Crystal record: YOs2Ge2 (I4/mmm)

This crystal was built from PuOs2Si2 (I4/mmm) by replacing Si by Ge, then replacing Pu by Y.

We optimised the atoms and lattice with plane-wave PBEsol in VASP, keeping the symmetry. For comparison we relaxed it with the hybrid HSE06 (our DFT code) and the machine-learned potential MACE-MPA-0.

Computing times, on virtual CPUs of a shared AMD EPYC server
Method | k-points | One run
PBEsol (VASP) | 9×9×9 | not given
MGGAC (VASP) | 9×9×9 | not given
r2SCAN (our DFT code) | 9×9×9 | 46 s on 1 CPU
HSE06 (our DFT code) | 7×7×7 | 53 s on 8 CPUs
MACE-MPA-0 | n/a | under 1 s on 1 CPU
One run is the wall time to compute the 5-atom cell from scratch, at fixed geometry with those k-points, plus any analysis of its bands, orbitals and charges, which differs between methods.

HSE06 tends to make a metal's bands too wide and its moments too large, so a GGA is often nearer to measurement. The density of states is a broadened average over interpolated bands, and can be 20% or more from the value at the Fermi level itself.

The crystal is tetragonal (I4/mmm). Its primitive cell in JSON:
{"lattice_angstrom": [[0.0, -4.1909, 0.0], [-4.1909, 0.0, 0.0], [2.0955, -2.0955, -4.9699]], "species": ["Ge", "Ge", "Os", "Os", "Y"], "fractional": [[0.6249, 0.3751, 0.7502], [0.3751, 0.6249, 0.2498], [0.25, 0.25, 0.5], [0.75, 0.75, 0.5], [0.0, 0.0, 0.0]]}

At 0 K, PBEsol in our DFT code finds no imaginary vibration at the zone centre.

Property | Method and value
Formation energy (eV/atom) | PBEsol gives −0.406, HSE06 gives −0.483, MACE-MPA-0 gives −0.392
Volume per atom (Å³) | PBEsol gives 17.46, HSE06 gives 17.70, MACE-MPA-0 gives 18.18
Bulk modulus (GPa) | MACE-MPA-0 gives 149
Density of states at E_F (states/eV per atom) | PBEsol gives 0.63, HSE06 gives 0.44
Shear modulus (GPa) | MACE-MPA-0 gives 58
Debye temperature from elasticity (K) | MACE-MPA-0 gives 289

It has no band gap in PBEsol, and the states at the Fermi level are mainly Os d. It has none in HSE06 either.